Crystal record: Mo2ZrN3 (P-6m2)

This crystal was modelled from Hf2ZrN3 (P-3m1; itself made from HfN by substitution) by replacing Hf by Mo, then rearranging the Zr and Mo atoms into a pattern of space group P-6m2.

Method
Structure relaxed by PBE in the program VASP. Also run on that structure: r2SCAN (Quantum ESPRESSO). Relaxed separately: the machine-learned potential PET-MAD-S 1.6.

Computing times, on virtual CPUs of a shared server
Method | k-points | One run
PBE (VASP) | 13×13×2 | not given
r2SCAN (Quantum ESPRESSO) | 13×13×2 | 10 min on 12 CPUs
PET-MAD-S 1.6 | n/a | under 1 s on 1 CPU
One run is the wall time to compute the 12-atom cell from scratch, at fixed geometry with those k-points, plus any analysis of its bands, orbitals and charges, which differs between methods.

The density of states is a broadened average over interpolated bands, and can be 20% or more from the value at the Fermi level itself.

Structure
{"space_group": "P-6m2 (No. 187)", "abc_angstrom": [2.977, 2.977, 16.792], "angles": [90, 90, 120], "sites": [["N", "2g", 0, 0, 0.4202], ["N", "2g", 0, 0, 0.2628], ["N", "2g", 0, 0, 0.077], ["Zr", "2i", 0.6667, 0.3333, 0.1697], ["Mo", "2h", 0.3333, 0.6667, 0.336], ["Mo", "1c", 0.3333, 0.6667, 0], ["Mo", "1f", 0.6667, 0.3333, 0.5]]}

Properties
Formation energy (eV/atom): PBE gives −0.636, PET-MAD-S 1.6 gives −0.797
Volume per atom (Å³): PBE gives 10.74, PET-MAD-S 1.6 gives 10.58
Bulk modulus (GPa): PET-MAD-S 1.6 gives 258
Density of states within 0.4 eV of E_F (states/eV per atom): PBE gives 0.54, r2SCAN gives 0.49

It has no band gap in PBE, and the states at the Fermi level are mainly Mo d and Zr d.

Stability
At 0 K, PET-MAD-S 1.6 finds a vibration that is very soft or unstable. In PBE another ordering, of space group P63/mmc, lies 12 meV/atom lower.